Relaxed structures: MgAg2Zn

In MgAg2Zn, every Ag atom was replaced by Cu, Pd or Cd. Each began in the structure of MgAg2Zn, and the atoms and the lattice relaxed within its symmetry.

MgCu2Zn (Fm-3m), relaxed in LDA (GPAW):
{"group": "Fm-3m", "cell": {"a": 5.896}, "sites": [["Cu", "8c", 0.25, 0.25, 0.25], ["Mg", "4a", 0, 0, 0], ["Zn", "4b", 0, 0, 0.5]]}

MgPd2Zn (Fm-3m), unstable to distortion according to a learned potential, relaxed in PBEsol (VASP):
{"group": "Fm-3m", "cell": {"a": 6.141}, "sites": [["Mg", "4a", 0, 0, 0], ["Pd", "8c", 0.25, 0.25, 0.25], ["Zn", "4b", 0, 0, 0.5]]}

MgPd2Zn (Fm-3m), unstable to distortion according to a learned potential, relaxed in LDA (GPAW):
{"group": "Fm-3m", "cell": {"a": 6.067}, "sites": [["Mg", "4a", 0, 0, 0], ["Pd", "8c", 0.25, 0.25, 0.25], ["Zn", "4b", 0, 0, 0.5]]}

MgCd2Zn (Fm-3m), unstable to distortion according to a learned potential, relaxed in LDA (GPAW):
{"group": "Fm-3m", "cell": {"a": 6.604}, "sites": [["Cd", "8c", 0.25, 0.25, 0.25], ["Mg", "4a", 0, 0, 0], ["Zn", "4b", 0, 0, 0.5]]}

MgCu2Zn (Fm-3m), held on the lattice of MgAg2Zn, relaxed in PBEsol (VASP):
{"group": "Fm-3m", "cell": {"a": 6.378}, "sites": [["Cu", "8c", 0.25, 0.25, 0.25], ["Mg", "4a", 0, 0, 0], ["Zn", "4b", 0, 0, 0.5]]}

MgCu2Zn (Fm-3m), held on the lattice of MgAg2Zn, relaxed in LDA (GPAW):
{"group": "Fm-3m", "cell": {"a": 6.288}, "sites": [["Cu", "8c", 0.25, 0.25, 0.25], ["Mg", "4a", 0, 0, 0], ["Zn", "4b", 0, 0, 0.5]]}
